Relaxed structures: Ca4GeN4

In Ca4GeN4, one Ge atom in 4 was replaced by Al, Sb or Pb. All runs used one cell of 36 atoms, in which the atoms and the lattice relaxed.

Ca4GeN4 (P21/c), relaxed in PBEsol:
{"group": "P2_1/c", "cell": {"a": 9.174, "b": 5.993, "c": 11.045, "beta": 116.33}, "sites": [["Ca", "4e", 0.0774, 0.2442, 0.0441], ["Ca", "4e", 0.1464, 0.6552, 0.2705], ["Ca", "4e", 0.3428, 0.0852, 0.3454], ["Ca", "4e", 0.4526, 0.0767, 0.121], ["Ge", "4e", 0.2702, 0.6398, 0.0541], ["N", "4e", 0.0957, 0.5182, 0.8902], ["N", "4e", 0.1975, 0.611, 0.6177], ["N", "4e", 0.335, 0.0874, 0.6885], ["N", "4e", 0.4124, 0.7468, 0.9856]]}

Al substituting for Ge in Ca4GeN4 (P21/c), 1 in 4, spin-polarized, relaxed in PBEsol:
36
Lattice="-0.0035 -0.0087 -5.9809 -9.1695 -0.0194 -0.0053 -4.2522 9.9101 0.0119" pbc="T T T"
N -5.292 6.024 -5.867
Ca -3.557 1.186 -5.52
Ca -10.611 3.394 -5.47
N -8.832 6.825 -5.446
N -12.188 8.716 -5.309
Ca -6.707 2.24 -5.058
Ge -4.509 4.402 -5.142
N -5.326 0.133 -4.468
Ca -0.489 0.436 -4.521
N -2.868 5.086 -4.495
Ca -7.215 5.379 -4.449
Ca -4.239 7.221 -3.907
Ge -11.209 9.341 -3.813
N -5.491 3.769 -3.652
N -2.153 1.859 -3.521
Ca -8.14 8.358 -3.503
Ca -10.242 6.116 -3.445
N -7.751 1.055 -3.094
N -5.659 8.829 -2.875
Ca -5.284 1.515 -2.473
Ca -3.172 3.733 -2.525
N -11.284 8.005 -2.458
N -7.928 6.148 -2.328
Ge -2.214 0.533 -2.16
Ca -9.184 2.668 -2.063
Ca -6.237 4.52 -1.53
N -10.553 4.773 -1.485
Ca -12.933 9.45 -1.452
N -8.105 9.765 -1.503
Ca -6.724 7.637 -0.921
Al -8.921 5.5 -0.836
N -1.24 1.165 -0.665
N -4.591 3.077 -0.517
Ca -2.785 6.479 -0.513
Ca -9.861 8.691 -0.447
N -8.16 3.848 -0.107

Sb substituting for Ge in Ca4GeN4 (P21/c), 1 in 4, spin-polarized, relaxed in PBEsol:
36
Lattice="-0.0263 -0.0339 -6.0427 -9.2308 -0.0503 -0.0403 -4.2473 9.9834 0.0374" pbc="T T T"
N -5.379 6.029 -5.85
Ca -3.621 1.132 -5.608
Ca -1.579 3.356 -5.521
N -8.848 6.891 -5.437
N -12.259 8.675 -5.368
Ge -4.542 4.411 -5.158
Ca -6.763 2.208 -5.103
Ca -0.526 0.4 -4.585
N -5.394 0.078 -4.54
N -2.898 5.111 -4.544
Ca -7.23 5.338 -4.435
Ca -4.313 7.267 -3.914
Ge -11.287 9.36 -3.876
N -5.519 3.726 -3.68
N -2.182 1.833 -3.575
Ca -10.405 6.172 -3.571
Ca -8.164 8.433 -3.49
N -7.846 0.998 -3.221
N -5.659 8.893 -2.84
Ca -3.181 3.722 -2.578
Ca -5.346 1.466 -2.545
N -11.321 8.048 -2.486
N -7.872 6.246 -2.371
Ge -2.23 0.526 -2.185
Ca -9.214 2.582 -2.145
N -10.69 4.795 -1.56
Ca -6.136 4.525 -1.535
Ca -12.968 9.5 -1.48
N -8.133 9.833 -1.514
Sb -8.965 5.526 -0.854
Ca -6.657 7.725 -0.883
N -1.253 1.174 -0.69
N -4.497 3.142 -0.5
Ca -2.937 6.54 -0.525
Ca -9.916 8.773 -0.439
N -8.117 3.803 -0.177

Pb substituting for Ge in Ca4GeN4 (P21/c), 1 in 4, relaxed in PBEsol:
36
Lattice="-0.0695 -0.0516 -6.047 -9.2454 -0.0313 -0.1065 -4.2746 9.9925 0.0358" pbc="T T T"
N -5.404 6.014 -5.945
Ca -3.655 1.114 -5.638
Ca -1.613 3.341 -5.554
N -8.842 7.037 -5.372
N -12.325 8.74 -5.413
Ge -4.588 4.396 -5.22
Ca -6.765 2.205 -5.114
N -5.432 0.094 -4.556
Ca -0.519 0.44 -4.579
N -2.937 5.104 -4.61
Ca -7.278 5.351 -4.521
Ca -4.358 7.279 -3.948
Ge -11.346 9.379 -3.896
N -5.546 3.75 -3.709
Ca -10.466 6.183 -3.651
N -2.216 1.827 -3.595
Ca -8.195 8.423 -3.534
N -7.861 1.01 -3.199
N -5.685 8.919 -2.882
Ca -5.352 1.466 -2.564
Ca -3.252 3.707 -2.627
N -7.754 6.264 -2.47
N -11.422 8.03 -2.543
Ge -2.255 0.518 -2.211
Ca -9.289 2.613 -2.169
N -10.812 4.731 -1.722
Ca -6.242 4.516 -1.559
Ca -13.047 9.512 -1.534
N -8.186 9.843 -1.545
Pb -9.05 5.602 -0.885
Ca -6.722 7.727 -0.926
N -1.286 1.138 -0.696
Ca -2.955 6.525 -0.575
N -4.57 3.108 -0.527
Ca -9.947 8.8 -0.434
N -8.194 3.704 -0.092
